Crystal record: La5CoPb3 (P63/mcm)

The starting structure is Materials Project mp-1188521.

Method
VASP relaxed the atoms and the lattice in PBE, with PBE PAW potentials (Co, La, Pb_d), a 520 eV cutoff, Gaussian smearing of 0.1 eV and 3×3×4 k-points along the computed cell's own vectors. The spins are collinear and spin–orbit coupling is left out, so no moment has an orbital part. An atom's moment is the part within a sphere round it, so the atoms' moments needn't add up to the cell's.

Computing times, on virtual CPUs of a shared Intel Xeon server
Method | k-points | Work | Runs | Total CPU time
PBE (VASP) | 3×3×4 | 1 cell of 18 atoms, relaxed | 4 | 5.6 h
A total includes any relaxation, mostly from another method's geometry, and further runs for band edges, spin states, other properties or references, whose cells and meshes can differ.

The PBE formation energy is against the pure elements, each relaxed by the same method, and has no fitted corrections. In a test on known compounds, such values lay typically 0.05 eV per atom from measured enthalpies, and over 0.18 in one case of ten. It doesn't show whether the crystal is stable against other compounds.

Results
Property | Method and value
Net spin moment of the 18-atom cell | PBE gives 0.00 μB
Formation energy | PBE gives −0.498 eV/atom
Volume | PBE gives 32.12 Å³ per atom

In PBE the state given has no atom with a moment of 0.1 μB or more, and no gap or one of under 0.1 eV. Its spins started with sizes of 2.5 μB on Co. The crystal was first relaxed from a start with parallel spins, and one other pattern of signs was then tried at that geometry. That ended with much the same moments as the first. An order that wasn't tried may lie lower. The relaxation kept the symmetry of the atoms and their starting spins. Any distortions of under 0.02 Å were then averaged out.

Structure
The crystal is hexagonal (P63/mcm). Its 18-atom cell in extended XYZ format, in Å:
18
Lattice="9.6613 0 0 -4.8307 8.367 0 0 0 7.1531" pbc="T T T"
Co 0 0 0
Co 0 0 3.577
La 7.447 0 5.365
La -3.724 6.45 5.365
La 1.107 1.917 5.365
La 2.214 0 1.788
La -1.107 1.917 1.788
La 3.724 6.45 1.788
La 0 5.578 0
La 4.831 2.789 0
La 4.831 2.789 3.577
La 0 5.578 3.577
Pb 3.936 0 5.365
Pb -1.968 3.408 5.365
Pb 2.863 4.959 5.365
Pb 5.726 0 1.788
Pb -2.863 4.959 1.788
Pb 1.968 3.408 1.788

Spin moments in μB, in the same order of atoms:
PBE: 0.00 0.00 0.00 0.00 0.00 0.00 0.00 0.00 0.00 0.00 0.00 0.00 0.00 0.00 0.00 0.00 0.00 0.00